Relaxed structures: Ta2Si

One point defect at a time was put into Ta2Si: Si vacancy; Ta-on-Si antisite; Ta vacancy. The perfect cell has 24 atoms. Its lattice was held, and the atoms relaxed.

A neutral Si vacancy in Ta2Si (I4/mcm), 24-atom cell, relaxed in PBE (VASP):
{"group": "I422", "cell": {"a": 8.759, "c": 10.166}, "sites": [["Si", "2a", 0, 0, 0], ["Si", "4c", 0, 0.5, 0], ["Si", "4d", 0, 0.5, 0.25], ["Si", "4e", 0, 0, 0.2559], ["Ta", "16k", 0.0872, 0.244, 0.6201], ["Ta", "16k", 0.0883, 0.2486, 0.1253]]}

A neutral Ta-on-Si antisite in Ta2Si (I4/mcm), 24-atom cell, relaxed in PBE (VASP):
{"group": "I422", "cell": {"a": 8.759, "c": 10.166}, "sites": [["Si", "2a", 0, 0, 0], ["Si", "4c", 0, 0.5, 0], ["Si", "4d", 0, 0.5, 0.25], ["Si", "4e", 0, 0, 0.2458], ["Ta", "2b", 0, 0, 0.5], ["Ta", "16k", 0.0895, 0.2511, 0.1223], ["Ta", "16k", 0.0899, 0.2535, 0.6297]]}

A neutral Ta vacancy in Ta2Si (I4/mcm), 24-atom cell, relaxed in PBE (VASP):
{"group": "Imm2", "cell": {"a": 8.759, "b": 10.166, "c": 8.759}, "sites": [["Si", "8e", 0.242, 0.3784, 0.2444], ["Si", "8e", 0.2485, 0.3748, 0.7519], ["Ta", "2a", 0, 0, 0.1639], ["Ta", "2a", 0, 0, 0.8355], ["Ta", "2b", 0, 0.5, 0.8569], ["Ta", "4c", 0.1571, 0, 0.4966], ["Ta", "4c", 0.1629, 0.5, 0.5021], ["Ta", "4d", 0, 0.2508, 0.6655], ["Ta", "4d", 0, 0.2522, 0.3364], ["Ta", "8e", 0.1612, 0.247, 0.9984]]}
